GaAl7P8 (P3m1)

This crystal was modelled from GaAl7Sb8 (P3m1; itself made from AlSb by substitution) by replacing Sb by P.

How was it computed?
PBEsol: plane-wave DFT (our DFT code), gave the structure
HSEsol: hybrid DFT (our DFT code), at the PBEsol geometry
MACE-MPA-0: machine-learned potential, relaxed for itself

Computing times, on virtual CPUs of a shared Intel Xeon (Granite Rapids) server
Method | k-points | One run
PBEsol (our DFT code) | 8×8×1 | 46 s on 1 CPU
LAK (VASP) | 8×8×1 | not given
HSEsol (our DFT code) | 4×4×1 | 2.1 min on 1 CPU
MACE-MPA-0 | n/a | under 1 s on 1 CPU
One run is the wall time to compute the 16-atom cell from scratch, at fixed geometry with those k-points, plus any analysis of its bands, orbitals and charges, which differs between methods.

The formation energy's elemental references include orthorhombic P.

What does the calculation predict?
Band gap (eV): PBEsol gives 1.63, HSEsol gives 2.39
Formation energy (eV/atom): PBEsol gives −0.554, MACE-MPA-0 gives −0.602
Volume per atom (Å³): PBEsol gives 20.42, MACE-MPA-0 gives 20.83
Bulk modulus (GPa): MACE-MPA-0 gives 91
Harmonic-mean electron mass (m_e): PBEsol gives 0.378
Harmonic-mean hole mass (m_e): PBEsol gives 0.41

In PBEsol the gap is indirect; the valence edge is mainly P p.

What is known of its stability?
At 0 K, PBEsol finds no imaginary vibration at the zone centre.

Where are the atoms?
The crystal is trigonal (P3m1). Its primitive cell in fractional coordinates:
a, b, c = 3.858, 3.858, 25.349 Å; α, β, γ = 90°, 90°, 120°
Al 0.6667 0.3333 0.1248
Al 0.6667 0.3333 0.375
Al 0.3333 0.6667 0.2499
Al 0.6667 0.3333 0.6251
Al 0.3333 0.6667 0.5
Al 0.6667 0.3333 0.8752
Al 0.3333 0.6667 0.7502
Ga 0.3333 0.6667 0.0003
P 0.6667 0.3333 0.2185
P 0.3333 0.6667 0.0936
P 0.6667 0.3333 0.4687
P 0.3333 0.6667 0.3436
P 0.6667 0.3333 0.7188
P 0.3333 0.6667 0.5937
P 0.6667 0.3333 0.969
P 0.3333 0.6667 0.8439